Mg7S3Te4 (R3m)

This crystal was modelled from Zn7S3Te4 (R3m; itself made from ZnTe by substitution) by replacing Zn by Mg.

r2SCAN: meta-GGA DFT (VASP), gave the structure
HSE06: hybrid DFT (VASP), at the r2SCAN geometry
PBEsol: plane-wave DFT (VASP), relaxed for itself

Computing times, on virtual CPUs of a shared Intel Xeon server
Method | k-points | One run
r2SCAN (VASP) | 7×7×7 | 4.4 min on 8 CPUs
PBEsol (VASP) | 7×7×7 | 7 min on 1 CPU
HSE06 (VASP) | 4×4×4 | 5.9 min on 16 CPUs
One run is the wall time to compute the 14-atom cell from scratch, at fixed geometry with those k-points, plus any analysis of its bands, orbitals and charges, which differs between methods.

Spin-orbit coupling is left out of the properties listed below, though the crystal holds Te. The formation energy's elemental references include the S8 molecule.

Property | r2SCAN | HSE06 | PBEsol
Band gap (eV) | 2.04 | 2.32 | 1.35
Formation energy (eV/atom) | −1.244 | n/a | −1.015
Volume per atom (Å³) | 28.59 | n/a | 28.35
Harmonic-mean electron mass (m_e) | 0.279 | n/a | 0.234
Harmonic-mean hole mass (m_e) | 0.56 | n/a | 0.50

In r2SCAN the gap is direct; the valence edge is mainly Te p.

At 0 K, the machine-learned potential SevenNet-0 finds no imaginary vibration in a supercell of 56 atoms.

data_Mg7S3Te4
_symmetry_space_group_name_H-M 'R3m'
_symmetry_Int_Tables_number 160
_cell_length_a 4.312
_cell_length_b 4.312
_cell_length_c 74.587
_cell_angle_alpha 90
_cell_angle_beta 90
_cell_angle_gamma 120
loop_
_atom_site_label
_atom_site_fract_x
_atom_site_fract_y
_atom_site_fract_z
S1 0 0 0.4686
S2 0 0 0.1768
S3 0 0 0.6037
Mg1 0 0 0.3555
Mg2 0 0 0.0743
Mg3 0 0 0.7932
Mg4 0 0 0.5013
Mg5 0 0 0.2095
Mg6 0 0 0.9285
Mg7 0 0 0.6365
Te1 0 0 0.037
Te2 0 0 0.7559
Te3 0 0 0.8911
Te4 0 0 0.3181